Relaxed structures: Ca2RuIrSn4

In Ca2RuIrSn4, one Ca atom in 8 (next to 3 Ir and 10 Sn) was replaced by Sr or Hf. All runs used one cell of 32 atoms, in which the atoms and the lattice relaxed.

Ca2RuIrSn4 (Amm2), relaxed in r2SCAN+SOC:
{"group": "Amm2", "cell": {"a": 7.598, "b": 4.304, "c": 10.906}, "sites": [["Ca", "2a", 0, 0, 0.0018], ["Ca", "2b", 0.5, 0, 0.1336], ["Ir", "2b", 0.5, 0, 0.8543], ["Ru", "2a", 0, 0, 0.2792], ["Sn", "4c", 0.2019, 0, 0.7128], ["Sn", "4c", 0.2962, 0, 0.4196]]}

Ca2RuIrSn4 (Amm2), relaxed in HISS:
{"group": "Amm2", "cell": {"a": 7.658, "b": 4.254, "c": 10.78}, "sites": [["Ca", "2a", 0, 0, 0.0027], ["Ca", "2b", 0.5, 0, 0.1323], ["Ir", "2b", 0.5, 0, 0.8535], ["Ru", "2a", 0, 0, 0.2798], ["Sn", "4c", 0.2018, 0, 0.715], ["Sn", "4c", 0.296, 0, 0.4177]]}

Sr substituting for Ca (next to 3 Ir and 10 Sn) in Ca2RuIrSn4 (Amm2), 1 in 8, relaxed in r2SCAN:
{"group": "Cmm2", "cell": {"a": 8.629, "b": 15.232, "c": 10.979}, "sites": [["Ca", "2a", 0, 0, 0.8675], ["Ca", "4c", 0.25, 0.25, 0.4971], ["Ca", "4d", 0.2494, 0, 0.3669], ["Ca", "4e", 0, 0.2496, 0.9977], ["Ir", "2a", 0, 0, 0.1471], ["Ir", "2b", 0, 0.5, 0.1534], ["Ir", "4d", 0.2476, 0, 0.6425], ["Ru", "4c", 0.25, 0.25, 0.2217], ["Ru", "4e", 0, 0.2514, 0.7193], ["Sn", "4e", 0, 0.1026, 0.5795], ["Sn", "4e", 0, 0.1492, 0.2869], ["Sn", "4e", 0, 0.3502, 0.2889], ["Sn", "4e", 0, 0.3985, 0.5791], ["Sn", "8f", 0.2471, 0.1498, 0.7836], ["Sn", "8f", 0.2499, 0.398, 0.0836], ["Sr", "2b", 0, 0.5, 0.8686]]}

Sr substituting for Ca (next to 3 Ir and 10 Sn) in Ca2RuIrSn4 (Amm2), 1 in 8, relaxed in PBEsol:
{"group": "Cmm2", "cell": {"a": 8.58, "b": 15.139, "c": 10.84}, "sites": [["Ca", "2a", 0, 0, 0.8663], ["Ca", "4c", 0.25, 0.25, 0.4984], ["Ca", "4d", 0.2495, 0, 0.3657], ["Ca", "4e", 0, 0.2497, 0.999], ["Ir", "2a", 0, 0, 0.1467], ["Ir", "2b", 0, 0.5, 0.1528], ["Ir", "4d", 0.2476, 0, 0.6427], ["Ru", "4c", 0.25, 0.25, 0.2216], ["Ru", "4e", 0, 0.2514, 0.7197], ["Sn", "4e", 0, 0.103, 0.5781], ["Sn", "4e", 0, 0.149, 0.2883], ["Sn", "4e", 0, 0.3503, 0.2902], ["Sn", "4e", 0, 0.3982, 0.5779], ["Sn", "8f", 0.2471, 0.1496, 0.7857], ["Sn", "8f", 0.2498, 0.3978, 0.0814], ["Sr", "2b", 0, 0.5, 0.8674]]}

Sr substituting for Ca (next to 3 Ir and 10 Sn) in Ca2RuIrSn4 (Amm2), 1 in 8, relaxed in r2SCAN+SOC:
{"group": "Cmm2", "cell": {"a": 8.626, "b": 15.213, "c": 10.99}, "sites": [["Ca", "2a", 0, 0, 0.8672], ["Ca", "4c", 0.25, 0.25, 0.4972], ["Ca", "4d", 0.2494, 0, 0.3666], ["Ca", "4e", 0, 0.2495, 0.9978], ["Ir", "2a", 0, 0, 0.1469], ["Ir", "2b", 0, 0.5, 0.1532], ["Ir", "4d", 0.2477, 0, 0.6423], ["Ru", "4c", 0.25, 0.25, 0.2219], ["Ru", "4e", 0, 0.2513, 0.7193], ["Sn", "4e", 0, 0.1026, 0.5793], ["Sn", "4e", 0, 0.1492, 0.2871], ["Sn", "4e", 0, 0.3503, 0.2892], ["Sn", "4e", 0, 0.3985, 0.579], ["Sn", "8f", 0.2471, 0.1498, 0.7838], ["Sn", "8f", 0.2498, 0.398, 0.0835], ["Sr", "2b", 0, 0.5, 0.8684]]}

Sr substituting for Ca (next to 3 Ir and 10 Sn) in Ca2RuIrSn4 (Amm2), 1 in 8, relaxed in HSE06:
{"group": "Cmm2", "cell": {"a": 8.581, "b": 15.29, "c": 10.913}, "sites": [["Ca", "2a", 0, 0, 0.868], ["Ca", "4c", 0.25, 0.25, 0.4966], ["Ca", "4d", 0.2494, 0, 0.3676], ["Ca", "4e", 0, 0.2497, 0.9972], ["Ir", "2a", 0, 0, 0.1476], ["Ir", "2b", 0, 0.5, 0.1535], ["Ir", "4d", 0.2477, 0, 0.6431], ["Ru", "4c", 0.25, 0.25, 0.2214], ["Ru", "4e", 0, 0.2512, 0.7189], ["Sn", "4e", 0, 0.1027, 0.5804], ["Sn", "4e", 0, 0.1493, 0.2859], ["Sn", "4e", 0, 0.3502, 0.2877], ["Sn", "4e", 0, 0.3983, 0.5801], ["Sn", "8f", 0.2475, 0.1498, 0.7828], ["Sn", "8f", 0.2499, 0.3978, 0.0843], ["Sr", "2b", 0, 0.5, 0.8692]]}

Hf substituting for Ca (next to 3 Ir and 10 Sn) in Ca2RuIrSn4 (Amm2), 1 in 8, relaxed in r2SCAN:
{"group": "Cmm2", "cell": {"a": 8.584, "b": 15.185, "c": 10.765}, "sites": [["Ca", "2a", 0, 0, 0.8669], ["Ca", "4c", 0.25, 0.25, 0.5003], ["Ca", "4d", 0.2486, 0.5, 0.3677], ["Ca", "4e", 0, 0.253, 0.9996], ["Hf", "2b", 0, 0.5, 0.8528], ["Ir", "2a", 0, 0, 0.1476], ["Ir", "2b", 0, 0.5, 0.1158], ["Ir", "4d", 0.2418, 0.5, 0.6565], ["Ru", "4c", 0.25, 0.25, 0.22], ["Ru", "4e", 0, 0.2487, 0.7233], ["Sn", "4e", 0, 0.0998, 0.5826], ["Sn", "4e", 0, 0.1493, 0.2914], ["Sn", "4e", 0, 0.3541, 0.28], ["Sn", "4e", 0, 0.3966, 0.5779], ["Sn", "8f", 0.2456, 0.1025, 0.0766], ["Sn", "8f", 0.2458, 0.3513, 0.7941]]}

Hf substituting for Ca (next to 3 Ir and 10 Sn) in Ca2RuIrSn4 (Amm2), 1 in 8, relaxed in PBEsol:
{"group": "Cmm2", "cell": {"a": 8.534, "b": 15.095, "c": 10.655}, "sites": [["Ca", "2a", 0, 0, 0.866], ["Ca", "4c", 0.25, 0.25, 0.5011], ["Ca", "4d", 0.2487, 0.5, 0.3666], ["Ca", "4e", 0, 0.2531, 0.0005], ["Hf", "2b", 0, 0.5, 0.8526], ["Ir", "2a", 0, 0, 0.1478], ["Ir", "2b", 0, 0.5, 0.1185], ["Ir", "4d", 0.2421, 0.5, 0.6554], ["Ru", "4c", 0.25, 0.25, 0.2203], ["Ru", "4e", 0, 0.2487, 0.7233], ["Sn", "4e", 0, 0.1002, 0.5812], ["Sn", "4e", 0, 0.1492, 0.2926], ["Sn", "4e", 0, 0.3542, 0.2819], ["Sn", "4e", 0, 0.3963, 0.5763], ["Sn", "8f", 0.2456, 0.1027, 0.0756], ["Sn", "8f", 0.2459, 0.3514, 0.7947]]}

Hf substituting for Ca (next to 3 Ir and 10 Sn) in Ca2RuIrSn4 (Amm2), 1 in 8, relaxed in r2SCAN+SOC:
{"group": "Cmm2", "cell": {"a": 8.569, "b": 15.208, "c": 10.767}, "sites": [["Ca", "2a", 0, 0, 0.8671], ["Ca", "4c", 0.25, 0.25, 0.5002], ["Ca", "4d", 0.2484, 0.5, 0.3676], ["Ca", "4e", 0, 0.253, 0.9997], ["Hf", "2b", 0, 0.5, 0.8513], ["Ir", "2a", 0, 0, 0.1476], ["Ir", "2b", 0, 0.5, 0.1156], ["Ir", "4d", 0.2416, 0.5, 0.6571], ["Ru", "4c", 0.25, 0.25, 0.2199], ["Ru", "4e", 0, 0.2487, 0.7233], ["Sn", "4e", 0, 0.0998, 0.583], ["Sn", "4e", 0, 0.1492, 0.2913], ["Sn", "4e", 0, 0.3541, 0.2799], ["Sn", "4e", 0, 0.3965, 0.5779], ["Sn", "8f", 0.2456, 0.1025, 0.0766], ["Sn", "8f", 0.2461, 0.3513, 0.7942]]}

Hf substituting for Ca (next to 3 Ir and 10 Sn) in Ca2RuIrSn4 (Amm2), 1 in 8, relaxed in HSE06:
{"group": "Cmm2", "cell": {"a": 8.543, "b": 15.19, "c": 10.723}, "sites": [["Ca", "2a", 0, 0, 0.867], ["Ca", "4c", 0.25, 0.25, 0.4998], ["Ca", "4d", 0.2485, 0.5, 0.3679], ["Ca", "4e", 0, 0.2526, 0.9995], ["Hf", "2b", 0, 0.5, 0.8556], ["Ir", "2a", 0, 0, 0.147], ["Ir", "2b", 0, 0.5, 0.1205], ["Ir", "4d", 0.2418, 0.5, 0.6563], ["Ru", "4c", 0.25, 0.25, 0.2193], ["Ru", "4e", 0, 0.2485, 0.7231], ["Sn", "4e", 0, 0.0999, 0.5827], ["Sn", "4e", 0, 0.149, 0.2903], ["Sn", "4e", 0, 0.3536, 0.2805], ["Sn", "4e", 0, 0.3964, 0.5787], ["Sn", "8f", 0.2458, 0.3513, 0.793], ["Sn", "8f", 0.2465, 0.1024, 0.0767]]}

Hf substituting for Ca (next to 3 Ir and 10 Sn) in Ca2RuIrSn4 (Amm2), 1 in 8, relaxed in HISS:
{"group": "Cmm2", "cell": {"a": 8.499, "b": 15.174, "c": 10.682}, "sites": [["Ca", "2a", 0, 0, 0.867], ["Ca", "4c", 0.25, 0.25, 0.4996], ["Ca", "4d", 0.2481, 0.5, 0.368], ["Ca", "4e", 0, 0.2523, 0.9994], ["Hf", "2b", 0, 0.5, 0.8565], ["Ir", "2a", 0, 0, 0.1464], ["Ir", "2b", 0, 0.5, 0.1224], ["Ir", "4d", 0.2417, 0.5, 0.6563], ["Ru", "4c", 0.25, 0.25, 0.219], ["Ru", "4e", 0, 0.2482, 0.7232], ["Sn", "4e", 0, 0.0996, 0.5829], ["Sn", "4e", 0, 0.1488, 0.2894], ["Sn", "4e", 0, 0.3534, 0.2802], ["Sn", "4e", 0, 0.3963, 0.5797], ["Sn", "8f", 0.2456, 0.3514, 0.7925], ["Sn", "8f", 0.247, 0.1022, 0.0768]]}
